Relaxed structures: Hg8STe7

In Hg8STe7, one Hg atom in 16 (site 2 of 4) was replaced by Al, V or Ag. All runs used one cell of 32 atoms, in which the atoms and the lattice relaxed.

Hg8STe7 (Fmm2), relaxed in vdW-DF3-opt2 (Quantum ESPRESSO):
{"group": "Fmm2", "cell": {"a": 9.186, "b": 18.372, "c": 12.923}, "sites": [["Hg", "8b", 0.25, 0.25, 0.2547], ["Hg", "8c", 0, 0.1143, 0.5032], ["Hg", "8c", 0, 0.1282, 0.0036], ["Hg", "8d", 0.2315, 0, 0.7388], ["S", "4a", 0, 0, 0.6231], ["Te", "4a", 0, 0, 0.1262], ["Te", "8c", 0, 0.2438, 0.6255], ["Te", "16e", 0.2492, 0.1216, 0.8748]]}

Hg8STe7 (Fmm2), relaxed in B3LYP (our DFT code):
{"group": "Fmm2", "cell": {"a": 9.326, "b": 18.747, "c": 13.313}, "sites": [["Hg", "8b", 0.25, 0.25, 0.2539], ["Hg", "8c", 0, 0.1151, 0.5051], ["Hg", "8c", 0, 0.1268, 0.0022], ["Hg", "8d", 0.2333, 0, 0.741], ["S", "4a", 0, 0, 0.6239], ["Te", "4a", 0, 0, 0.1253], ["Te", "8c", 0, 0.2453, 0.6245], ["Te", "16e", 0.25, 0.1222, 0.3743]]}

Hg8STe7 (Fmm2), relaxed in HSE06 (our DFT code):
{"group": "Fmm2", "cell": {"a": 9.123, "b": 18.345, "c": 13.028}, "sites": [["Hg", "8b", 0.25, 0.25, 0.2544], ["Hg", "8c", 0, 0.1147, 0.5049], ["Hg", "8c", 0, 0.1273, 0.0026], ["Hg", "8d", 0.2326, 0, 0.7401], ["S", "4a", 0, 0, 0.6237], ["Te", "4a", 0, 0, 0.1254], ["Te", "8c", 0, 0.2448, 0.6247], ["Te", "16e", 0.25, 0.122, 0.8744]]}

Al substituting for Hg (site 2 of 4) in Hg8STe7 (Fmm2), 1 in 16, relaxed in r2SCAN (our DFT code):
32
Lattice="9.1984 0 0 0 -9.1737 6.4515 0 -9.1887 -6.4727" pbc="T T T"
S 4.599 -9.17 -4.855
Te 0 -9.271 -4.764
Hg 2.486 -9.141 -3.356
Hg 6.713 -9.141 -3.356
Hg 2.362 -13.787 -3.134
Hg 6.837 -13.787 -3.134
Te 2.297 -6.882 -1.649
Te 6.901 -6.882 -1.649
Te 2.413 -11.417 -1.516
Te 6.786 -11.417 -1.516
Hg 4.599 -16.301 -0.025
Hg 0 -16.167 0.009
Al 4.599 -11.487 -0.013
Hg 0 -6.931 0.044
Hg 4.599 -6.849 -0.026
Hg 0 -2.39 0.033
Hg 4.599 -2.098 0.085
Hg 0 -11.341 0.174
Te 4.599 -13.714 1.455
Te 4.599 -9.319 1.514
S 0 -9.132 1.5
Te 0 -13.772 1.579
Te 4.599 -4.525 1.615
Te 0 -4.642 1.733
Hg 2.091 -9.218 3.019
Hg 7.107 -9.218 3.019
Hg 2.316 -13.687 3.229
Hg 6.882 -13.687 3.229
Te 2.3 -11.388 4.845
Te 6.898 -11.388 4.845
Te 2.292 -6.999 4.815
Te 6.906 -6.999 4.815

Al substituting for Hg (site 2 of 4) in Hg8STe7 (Fmm2), 1 in 16, relaxed in PBEsol (our DFT code):
32
Lattice="9.0925 0 0 0 -9.1026 6.3893 0 -9.1166 -6.4092" pbc="T T T"
S 4.546 -9.096 -4.813
Te 0 -9.189 -4.729
Hg 2.457 -9.074 -3.315
Hg 6.635 -9.074 -3.315
Hg 2.327 -13.678 -3.114
Hg 6.766 -13.678 -3.114
Te 2.266 -6.834 -1.631
Te 6.826 -6.834 -1.631
Te 2.368 -11.326 -1.519
Te 6.724 -11.326 -1.519
Hg 4.546 -16.159 -0.007
Hg 0 -16.022 0.015
Al 4.546 -11.402 -0.009
Hg 4.546 -6.802 -0.02
Hg 0 -2.356 0.031
Hg 0 -6.908 0.06
Hg 4.546 -2.074 0.088
Hg 0 -11.235 0.152
Te 4.546 -13.631 1.452
Te 4.546 -9.232 1.51
S 0 -9.067 1.505
Te 0 -13.651 1.554
Te 4.546 -4.485 1.586
Te 0 -4.609 1.693
Hg 2.077 -9.144 3.013
Hg 7.016 -9.144 3.013
Hg 2.283 -13.596 3.199
Hg 6.809 -13.596 3.199
Te 2.278 -11.31 4.795
Te 6.814 -11.31 4.795
Te 2.267 -6.935 4.769
Te 6.825 -6.935 4.769

Al substituting for Hg (site 2 of 4) in Hg8STe7 (Fmm2), 1 in 16, relaxed in HSE06 (our DFT code):
32
Lattice="9.1754 0 0 0 -9.1534 6.4575 0 -9.1726 -6.4849" pbc="T T T"
S 4.588 -9.153 -4.869
Te 0 -9.236 -4.783
Hg 2.477 -9.129 -3.362
Hg 6.698 -9.129 -3.362
Hg 2.345 -13.765 -3.162
Hg 6.83 -13.765 -3.162
Te 2.289 -6.877 -1.651
Te 6.887 -6.877 -1.651
Te 2.409 -11.403 -1.525
Te 6.766 -11.403 -1.525
Hg 4.588 -16.255 -0.022
Hg 0 -16.109 0.002
Al 4.588 -11.471 -0.011
Hg 4.588 -6.834 -0.038
Hg 0 -2.355 0.027
Hg 0 -6.944 0.053
Hg 4.588 -2.093 0.078
Hg 0 -11.301 0.151
Te 4.588 -13.688 1.474
Te 4.588 -9.299 1.508
S 0 -9.126 1.526
Te 0 -13.727 1.576
Te 4.588 -4.519 1.612
Te 0 -4.626 1.71
Hg 2.104 -9.195 3.04
Hg 7.072 -9.195 3.04
Hg 2.299 -13.673 3.233
Hg 6.876 -13.673 3.233
Te 2.296 -11.375 4.846
Te 6.88 -11.375 4.846
Te 2.287 -6.975 4.823
Te 6.888 -6.975 4.823

V substituting for Hg (site 2 of 4) in Hg8STe7 (Fmm2), 1 in 16, spin-polarized, relaxed in r2SCAN (our DFT code):
32
Lattice="9.1456 0 0 0 -9.2291 6.4306 0 -9.2195 -6.417" pbc="T T T"
Te 0 -9.29 -4.759
S 4.573 -9.262 -4.795
Hg 2.45 -9.23 -3.28
Hg 6.696 -9.23 -3.28
Hg 2.298 -13.785 -3.06
Hg 6.848 -13.785 -3.06
Te 2.267 -6.925 -1.625
Te 6.879 -6.925 -1.625
Te 2.443 -11.447 -1.462
Te 6.703 -11.447 -1.462
Hg 4.573 -16.495 0.007
Hg 0 -11.35 0.011
Hg 4.573 -6.735 -0.024
Hg 0 -2.393 0.003
Hg 0 -16.178 0.079
Hg 0 -7.068 0.107
Hg 4.573 -2.13 0.052
V 4.573 -11.59 0.223
Te 4.573 -13.993 1.489
Te 4.573 -9.197 1.47
Te 0 -13.761 1.563
S 0 -9.223 1.555
Te 0 -4.678 1.68
Te 4.573 -4.481 1.651
Hg 2.154 -9.227 3.018
Hg 6.992 -9.227 3.018
Hg 2.307 -13.814 3.212
Hg 6.839 -13.814 3.212
Te 2.294 -11.467 4.784
Te 6.852 -11.467 4.784
Te 2.275 -7.01 4.796
Te 6.871 -7.01 4.796

V substituting for Hg (site 2 of 4) in Hg8STe7 (Fmm2), 1 in 16, spin-polarized, relaxed in PBEsol (our DFT code):
32
Lattice="9.0763 0 0 0 -9.1029 6.3746 0 -9.1 -6.3705" pbc="T T T"
S 4.538 -9.117 -4.759
Te 0 -9.158 -4.728
Hg 2.429 -9.11 -3.276
Hg 6.647 -9.11 -3.276
Hg 2.295 -13.622 -3.07
Hg 6.781 -13.622 -3.07
Te 2.263 -6.845 -1.61
Te 6.813 -6.845 -1.61
Te 2.421 -11.307 -1.454
Te 6.655 -11.307 -1.454
Hg 0 -15.96 0.027
Hg 4.538 -6.739 0.008
Hg 0 -2.353 0.009
Hg 4.538 -16.181 0.062
V 4.538 -11.417 0.099
Hg 0 -11.211 0.052
Hg 0 -6.954 0.078
Hg 4.538 -2.079 0.058
Te 4.538 -13.674 1.461
Te 4.538 -9.184 1.472
S 0 -9.087 1.532
Te 0 -13.598 1.56
Te 4.538 -4.443 1.61
Te 0 -4.613 1.669
Hg 2.114 -9.108 2.999
Hg 6.963 -9.108 2.999
Hg 2.29 -13.627 3.194
Hg 6.787 -13.627 3.194
Te 2.276 -11.309 4.758
Te 6.801 -11.309 4.758
Te 2.278 -6.914 4.763
Te 6.798 -6.914 4.763

Ag substituting for Hg (site 2 of 4) in Hg8STe7 (Fmm2), 1 in 16, relaxed in r2SCAN (our DFT code):
32
Lattice="9.1401 0 0 0 -9.1298 6.5048 0 -9.1119 -6.4793" pbc="T T T"
Te 0 -9.093 -4.872
S 4.57 -9.124 -4.857
Hg 2.422 -9.169 -3.366
Hg 6.718 -9.169 -3.366
Hg 2.32 -4.58 -3.199
Hg 6.82 -4.58 -3.199
Hg 2.28 -13.636 -3.141
Hg 6.86 -13.636 -3.141
Te 2.36 -11.329 -1.557
Te 6.78 -11.329 -1.557
Te 2.29 -6.908 -1.609
Te 6.85 -6.908 -1.609
Hg 0 -15.861 0.033
Hg 0 -11.213 -0.025
Hg 0 -2.344 0.039
Hg 4.57 -2.085 0.042
Hg 4.57 -16.142 0.135
Ag 4.57 -11.466 0.076
Hg 0 -7.055 0.067
Hg 4.57 -6.804 0.074
Te 4.57 -13.733 1.615
Te 4.57 -9.169 1.602
S 0 -9.14 1.62
Te 0 -4.666 1.646
Te 4.57 -4.455 1.642
Te 0 -13.554 1.654
Hg 2.155 -9.113 3.081
Hg 6.985 -9.113 3.081
Te 2.28 -11.346 4.871
Te 6.86 -11.346 4.871
Te 2.302 -6.901 4.878
Te 6.838 -6.901 4.878

Ag substituting for Hg (site 2 of 4) in Hg8STe7 (Fmm2), 1 in 16, relaxed in PBEsol (our DFT code):
32
Lattice="9.0537 0 0 0 -9.0378 6.437 0 -9.0212 -6.4135" pbc="T T T"
Te 0 -9.008 -4.807
S 4.527 -9.031 -4.809
Hg 2.41 -9.073 -3.326
Hg 6.644 -9.073 -3.326
Hg 2.294 -4.53 -3.173
Hg 6.759 -4.53 -3.173
Hg 2.256 -13.498 -3.113
Hg 6.798 -13.498 -3.113
Te 2.265 -6.835 -1.594
Te 6.789 -6.835 -1.594
Te 2.343 -11.217 -1.533
Te 6.711 -11.217 -1.533
Hg 0 -15.725 0.032
Hg 0 -11.1 -0.014
Hg 0 -2.309 0.031
Hg 4.527 -15.978 0.128
Ag 4.527 -11.351 0.067
Hg 0 -6.981 0.074
Hg 4.527 -6.74 0.065
Hg 4.527 -2.07 0.052
Te 4.527 -13.584 1.589
Te 0 -13.426 1.629
Te 4.527 -9.089 1.575
S 0 -9.049 1.605
Te 0 -4.612 1.626
Te 4.527 -4.417 1.628
Hg 2.136 -9.022 3.049
Hg 6.918 -9.022 3.049
Te 2.262 -11.231 4.819
Te 6.791 -11.231 4.819
Te 2.281 -6.831 4.826
Te 6.773 -6.831 4.826

Ag substituting for Hg (site 2 of 4) in Hg8STe7 (Fmm2), 1 in 16, relaxed in vdW-DF3-opt2 (Quantum ESPRESSO):
32
Lattice="9.1302 0 0 0 -9.1164 6.4972 0 -9.0984 -6.4717" pbc="T T T"
Te 0 -9.08 -4.863
S 4.565 -9.11 -4.851
Hg 2.42 -9.155 -3.364
Hg 6.71 -9.155 -3.364
Hg 2.318 -4.572 -3.194
Hg 6.812 -4.572 -3.194
Hg 2.277 -13.615 -3.136
Hg 6.853 -13.615 -3.136
Te 2.289 -6.9 -1.607
Te 6.841 -6.9 -1.607
Te 2.369 -11.31 -1.546
Te 6.761 -11.31 -1.546
Hg 0 -15.836 0.036
Hg 0 -11.197 -0.03
Hg 0 -2.342 0.04
Hg 4.565 -2.082 0.041
Hg 4.565 -16.12 0.132
Ag 4.565 -11.452 0.077
Hg 0 -7.044 0.066
Hg 4.565 -6.794 0.078
Te 4.565 -13.706 1.606
Te 4.565 -9.169 1.594
S 0 -9.13 1.614
Te 0 -4.662 1.646
Te 4.565 -4.446 1.642
Te 0 -13.528 1.654
Hg 2.151 -9.099 3.073
Hg 6.979 -9.099 3.073
Te 2.277 -11.325 4.864
Te 6.853 -11.325 4.864
Te 2.3 -6.893 4.872
Te 6.83 -6.893 4.872

Ag substituting for Hg (site 2 of 4) in Hg8STe7 (Fmm2), 1 in 16, relaxed in HSE06 (our DFT code):
32
Lattice="9.1289 0 0 0 -9.174 6.4737 0 -9.1477 -6.4367" pbc="T T T"
S 4.564 -9.164 -4.821
Te 0 -9.135 -4.837
Hg 2.419 -9.199 -3.318
Hg 6.71 -9.199 -3.318
Hg 2.306 -4.595 -3.185
Hg 6.823 -4.595 -3.185
Hg 2.276 -13.697 -3.117
Hg 6.853 -13.697 -3.117
Te 2.345 -11.384 -1.552
Te 6.784 -11.384 -1.552
Te 2.282 -6.924 -1.6
Te 6.847 -6.924 -1.6
Hg 0 -15.961 0.037
Hg 0 -11.26 -0.002
Hg 0 -2.341 0.028
Ag 4.564 -11.52 0.091
Hg 0 -7.079 0.087
Hg 4.564 -6.836 0.073
Hg 4.564 -2.101 0.059
Hg 4.564 -16.218 0.16
Te 4.564 -13.808 1.617
Te 0 -13.632 1.632
S 0 -9.175 1.617
Te 4.564 -9.194 1.591
Te 0 -4.672 1.628
Te 4.564 -4.48 1.63
Hg 2.158 -9.156 3.082
Hg 6.971 -9.156 3.082
Te 2.283 -11.403 4.841
Te 6.846 -11.403 4.841
Te 2.304 -6.927 4.849
Te 6.825 -6.927 4.849
